Hexagonal Pt5Al from first principles

This crystal was modelled from Pt5In (P-62m) by replacing In by Al.

Our DFT code relaxed the cell in r2SCAN, with our DFT code's soft PAW datasets, plane waves to 500 eV, Gaussian smearing of 0.1 eV. A copy was also relaxed with the hybrid HSE06 (our DFT code) and PBEsol (our DFT code).

Computing times, on virtual CPUs of a shared Intel Xeon server
Method | k-points | One run
r2SCAN (our DFT code) | 9×9×8 | 1.8 min on 1 CPU
PBEsol (our DFT code) | 9×9×8 | 67 s on 1 CPU
r2SCAN+D3(BJ) (our DFT code) | 9×9×8 | 57 s on 1 CPU
r2SCAN-L (VASP) | 9×9×8 | not given
HSE06 (our DFT code) | 7×7×7 | 98 s on 4 CPUs
RPA@r2SCAN (VASP) | n/a | not given
One run is the wall time to compute the 6-atom cell from scratch, at fixed geometry with those k-points, plus any analysis of its bands, orbitals and charges, which differs between methods. The RPA's time for a cell covers about twenty starts of its program, on the primitive cell and several k-meshes, which count as one run.

HSE06 tends to make a metal's bands too wide and its moments too large, so a GGA is often nearer to measurement. The density of states is a broadened average over interpolated bands, and can be 20% or more from the value at the Fermi level itself.

Formation energy (eV/atom): r2SCAN gives −0.399, HSE06 gives −0.467, PBEsol gives −0.386
Volume per atom (Å³): r2SCAN gives 15.04, HSE06 gives 14.93, PBEsol gives 14.83
Bulk modulus (GPa): HSE06 gives 251, PBEsol gives 259
Density of states at E_F (states/eV per atom): r2SCAN gives 0.89, HSE06 gives 0.68, PBEsol gives 0.94
Shear modulus (GPa): HSE06 gives 44, PBEsol gives 61
Debye temperature from elasticity (K): HSE06 gives 212, PBEsol gives 247

It has no band gap in r2SCAN, and the states at the Fermi level are mainly Pt d. It has none in HSE06 either. The machine-learned potential PET-OMat-S disagrees on the shear modulus, giving 19 GPa.

At 0 K, r2SCAN finds no imaginary vibration at the zone centre, though the machine-learned potential PET-OMat-S finds it unstable, with imaginary vibration in a supercell of 48 atoms (down to 27i cm⁻¹). The RPA's numerical error is about 5 meV per atom in a crystal with a clear gap and 15 in one without, or at times three times that, so it doesn't resolve smaller differences. In RPA@r2SCAN (VASP), at the r2SCAN geometry, this crystal's formation energy from the elements is −0.386 eV/atom.

The crystal is hexagonal (P-62m). Its primitive cell in POSCAR format:
Pt5Al
1.0
4.8013 0 0
-2.4006 4.158 0
0 0 4.519
Al Pt
1 5
Direct
0 0 0
0.3333 0.6667 0
0.6667 0.3333 0
0.333 0 0.5
0.667 0.667 0.5
0 0.333 0.5